Ru3CN2 (P-3m1)

Ru3CN2 was modelled from Mo3CN2 (P-3m1; itself made from MoN by substitution) by replacing Mo by Ru.

VASP relaxed the cell in PBEsol, with PBE PAW potentials (C, N, Ru_pv), a 520 eV cutoff, Gaussian smearing of 0.1 eV. A copy was also relaxed with the machine-learned potential PET-OMAD-S.

Computing times, on virtual CPUs of a shared server
Method | k-points | One run
PBEsol (VASP) | 12×12×2 | 2.9 min on 2 CPUs
PET-OMAD-S | n/a | under 1 s on 1 CPU
One run is the wall time to compute the 12-atom cell from scratch, at fixed geometry with those k-points, plus any analysis of its bands, orbitals and charges, which differs between methods.

A machine-learned potential finds that this structure, once disturbed, distorts and gains at least 198 meV per atom. The density of states is a broadened average over interpolated bands, and can be 20% or more from the value at the Fermi level itself. The formation energy's elemental references include diamond-cubic C.

The crystal is trigonal (P-3m1). Its primitive cell in POSCAR format:
Ru3CN2
1.0
1.4325 0 2.4812
-2.865 0 0
0 -16.3533 0
C N Ru
2 4 6
Direct
0.6667 0.3333 0.9118
0.3333 0.6667 0.0882
0.6667 0.3333 0.2646
0.3333 0.6667 0.4235
0.6667 0.3333 0.5765
0.3333 0.6667 0.7354
0 0 0.8384
0 0 0
0 0 0.1616
0 0 0.3329
0 0 0.5
0 0 0.6671

Property | Method and value
Formation energy (eV/atom) | PBEsol gives 0.441, PET-OMAD-S gives 0.482
Volume per atom (Å³) | PBEsol gives 9.69, PET-OMAD-S gives 9.81
Density of states within 0.4 eV of E_F (states/eV per atom) | PBEsol gives 0.87

It has no band gap in PBEsol, and the states at the Fermi level are mainly Ru d.

At 0 K, PET-OMAD-S finds it unstable against strain. In PBEsol it is unstable against its elements.